Relaxed structures: CrF3

The amount of Zn in CrF3 was varied, by putting it in place of one Cr atom in cells of 32 and 16 atoms. In each cell the atoms and the lattice relaxed.

Zn substituting for Cr in CrF3 (R-3c), 12.5% Zn, spin-polarized, relaxed in PBEsol (VASP):
{"group": "R-3", "cell": {"a": 9.843, "c": 13.245}, "sites": [["Cr", "3a", 0, 0, 0], ["Cr", "9d", 0, 0.5, 0.5], ["Cr", "9e", 0, 0.5, 0], ["F", "18f", 0.0012, 0.1857, 0.7498], ["F", "18f", 0.0013, 0.314, 0.2485], ["F", "18f", 0.0188, 0.1747, 0.4128], ["F", "18f", 0.0205, 0.8533, 0.9171], ["Zn", "3b", 0, 0, 0.5]]}

Zn substituting for Cr in CrF3 (R-3c), 25% Zn, spin-polarized, relaxed in PBEsol (VASP):
{"group": "R-3", "cell": {"a": 4.948, "c": 26.659}, "sites": [["Cr", "3a", 0, 0, 0], ["Cr", "6c", 0, 0, 0.2504], ["F", "18f", 0.0016, 0.3767, 0.3734], ["F", "18f", 0.0131, 0.3794, 0.8785], ["Zn", "3b", 0, 0, 0.5]]}
